Relaxed structures: TaWMo2

One point defect at a time was put into TaWMo2: W-on-Mo antisite; Ta-on-W antisite. The perfect cell has 32 atoms. Its lattice was held, and the atoms relaxed.

TaWMo2 (P4/mmm), relaxed in r2SCAN+D3(BJ)-ATM:
{"group": "P4/mmm", "cell": {"a": 3.179, "c": 6.369}, "sites": [["Mo", "2h", 0.5, 0.5, 0.2551], ["Ta", "1a", 0, 0, 0], ["W", "1b", 0, 0, 0.5]]}

A neutral W-on-Mo antisite in TaWMo2 (P4/mmm), 32-atom cell, relaxed in r2SCAN (doubtful: the result may have an error that comes from the set-up or the analysis):
{"group": "I4mm", "cell": {"a": 9.011, "c": 12.764}, "sites": [["Mo", "2a", 0, 0, 0.3725], ["Mo", "2a", 0, 0, 0.6277], ["Mo", "2a", 0, 0, 0.8728], ["Mo", "4b", 0, 0.5, 0.1275], ["Mo", "4b", 0, 0.5, 0.3724], ["Mo", "8c", 0.2498, 0.2498, 0.1275], ["Mo", "8c", 0.25, 0.25, 0.8724], ["Ta", "8d", 0, 0.2499, 0.5001], ["Ta", "8d", 0, 0.2504, 0.9998], ["W", "2a", 0, 0, 0.1281], ["W", "8d", 0, 0.2499, 0.75], ["W", "8d", 0, 0.2502, 0.2501]]}

A neutral W-on-Mo antisite in TaWMo2 (P4/mmm), 32-atom cell, relaxed in PBEsol (doubtful: the result may have an error that comes from the set-up or the analysis):
{"group": "I4mm", "cell": {"a": 8.954, "c": 12.695}, "sites": [["Mo", "2a", 0, 0, 0.3728], ["Mo", "2a", 0, 0, 0.6274], ["Mo", "2a", 0, 0, 0.8729], ["Mo", "4b", 0, 0.5, 0.1273], ["Mo", "4b", 0, 0.5, 0.3726], ["Mo", "8c", 0.2499, 0.2499, 0.1273], ["Mo", "8c", 0.25, 0.25, 0.8726], ["Ta", "8d", 0, 0.2499, 0.5001], ["Ta", "8d", 0, 0.2505, 0.9997], ["W", "2a", 0, 0, 0.1278], ["W", "8d", 0, 0.2499, 0.75], ["W", "8d", 0, 0.2503, 0.2502]]}

A neutral W-on-Mo antisite in TaWMo2 (P4/mmm), 32-atom cell, relaxed in r2SCAN+D3(BJ)-ATM (doubtful: the result may have an error that comes from the set-up or the analysis):
{"group": "I4mm", "cell": {"a": 8.991, "c": 12.737}, "sites": [["Mo", "2a", 0, 0, 0.3725], ["Mo", "2a", 0, 0, 0.6276], ["Mo", "2a", 0, 0, 0.8728], ["Mo", "4b", 0, 0.5, 0.1275], ["Mo", "4b", 0, 0.5, 0.3724], ["Mo", "8c", 0.2498, 0.2498, 0.1274], ["Mo", "8c", 0.25, 0.25, 0.8724], ["Ta", "8d", 0, 0.2499, 0.5001], ["Ta", "8d", 0, 0.2505, 0.9998], ["W", "2a", 0, 0, 0.128], ["W", "8d", 0, 0.2499, 0.75], ["W", "8d", 0, 0.2502, 0.2501]]}

A neutral Ta-on-W antisite in TaWMo2 (P4/mmm), 32-atom cell, relaxed in r2SCAN:
{"group": "I4/mmm", "cell": {"a": 9.011, "c": 12.764}, "sites": [["Mo", "16n", 0, 0.2495, 0.3778], ["Mo", "16n", 0, 0.2518, 0.1232], ["Ta", "2a", 0, 0, 0], ["Ta", "4d", 0, 0.5, 0.25], ["Ta", "4e", 0, 0, 0.25], ["Ta", "8f", 0.25, 0.25, 0.25], ["W", "2b", 0, 0, 0.5], ["W", "4c", 0, 0.5, 0], ["W", "8h", 0.2498, 0.2498, 0.5]]}

A neutral Ta-on-W antisite in TaWMo2 (P4/mmm), 32-atom cell, relaxed in PBEsol:
{"group": "I4/mmm", "cell": {"a": 8.954, "c": 12.695}, "sites": [["Mo", "16n", 0, 0.2495, 0.3775], ["Mo", "16n", 0, 0.2517, 0.1233], ["Ta", "2a", 0, 0, 0], ["Ta", "4d", 0, 0.5, 0.25], ["Ta", "4e", 0, 0, 0.25], ["Ta", "8f", 0.25, 0.25, 0.25], ["W", "2b", 0, 0, 0.5], ["W", "4c", 0, 0.5, 0], ["W", "8h", 0.2498, 0.2498, 0.5]]}

A neutral Ta-on-W antisite in TaWMo2 (P4/mmm), 32-atom cell, relaxed in r2SCAN+D3(BJ)-ATM:
{"group": "I4/mmm", "cell": {"a": 8.991, "c": 12.737}, "sites": [["Mo", "16n", 0, 0.2495, 0.3777], ["Mo", "16n", 0, 0.2518, 0.1232], ["Ta", "2a", 0, 0, 0], ["Ta", "4d", 0, 0.5, 0.25], ["Ta", "4e", 0, 0, 0.2499], ["Ta", "8f", 0.25, 0.25, 0.25], ["W", "2b", 0, 0, 0.5], ["W", "4c", 0, 0.5, 0], ["W", "8h", 0.2499, 0.2499, 0.5]]}
